Relaxed structures: ZnTe

In ZnTe, a fraction x of the Zn atoms was replaced by Mg. Every composition used one cell of 12 atoms with 6 of these sites, and the atoms and the lattice relaxed.

MgZn2Te3 (Cmc21), relaxed in PBEsol (VASP):
{"group": "Cmc2_1", "cell": {"a": 13.137, "b": 7.581, "c": 7.161}, "sites": [["Mg", "4a", 0, 0.3305, 0.496], ["Te", "4a", 0, 0.3173, 0.1072], ["Te", "8b", 0.1741, 0.1601, 0.6263], ["Zn", "8b", 0.1691, 0.1636, 0.9945]]}

Mg2ZnTe3 (Cmc21), relaxed in PBEsol (VASP):
{"group": "Cmc2_1", "cell": {"a": 13.425, "b": 7.744, "c": 7.281}, "sites": [["Mg", "8b", 0.1648, 0.3322, 0.004], ["Te", "4a", 0, 0.1538, 0.8679], ["Te", "8b", 0.1596, 0.3252, 0.387], ["Zn", "4a", 0, 0.1605, 0.5052]]}

Mg5ZnTe6 (P31m), relaxed in PBEsol (VASP):
{"group": "P31m", "cell": {"a": 7.82, "c": 7.358}, "sites": [["Mg", "2b", "1/3", "2/3", 0.5037], ["Mg", "3c", 0, 0.671, 0.0048], ["Te", "1a", 0, 0, 0.8637], ["Te", "2b", "1/3", "2/3", 0.8829], ["Te", "3c", 0, 0.6809, 0.3846], ["Zn", "1a", 0, 0, 0.5048]]}
